Crystal record: NdS3 (Cmcm)

This crystal was built from NdTe3 (Cmcm) by replacing Te by S.

Structure relaxed by rev-vdW-DF2 in the program VASP. Relaxed separately: BEEF-vdW (VASP).

Computing times, on virtual CPUs of a shared Intel Xeon server
Method | k-points | One run
rev-vdW-DF2 (VASP) | 10×10×10 | 8 min on 16 CPUs
BEEF-vdW (VASP) | 10×10×10 | 23 min on 16 CPUs
HSE06+D3(BJ) (VASP) | 6×5×5 | 1.9 h on 16 CPUs
One run is the wall time to compute the 8-atom cell from scratch, at fixed geometry with those k-points, plus any analysis of its bands, orbitals and charges, which differs between methods.

A machine-learned potential finds that this structure, once disturbed, distorts and gains at least 127 meV per atom. The formation energy's elemental references include the S8 molecule. rev-vdW-DF2: Without U the 4f levels lie too near the Fermi level. BEEF-vdW: Without U the 4f levels lie too near the Fermi level. BEEF-vdW is a GGA with nonlocal correlation for dispersion forces, fitted with surface chemistry in mind. The density of states is a broadened average over interpolated bands, and can be 20% or more from the value at the Fermi level itself. The spins were started parallel, and another order may lie lower.

Formation energy (eV/atom): rev-vdW-DF2 gives −1.336, BEEF-vdW gives −1.139
Spin moment per atom (μB): rev-vdW-DF2 gives 0.72, BEEF-vdW gives 0.73
Volume per atom (Å³): rev-vdW-DF2 gives 20.41, BEEF-vdW gives 21.98
Density of states at E_F (states/eV per atom): rev-vdW-DF2 gives 0.67, BEEF-vdW gives 0.28

It has no band gap in rev-vdW-DF2, and the states at the Fermi level are mainly Nd f.

Orthorhombic, Cmcm (No. 63), with a = 3.751 Å, b = 23.216 Å, c = 3.751 Å
S 4c (0, 0.7040, 1/4), 4c (0, 0.4294, 1/4), 4c (0, 0.0704, 1/4)
Nd 4c (0, 0.1685, 3/4)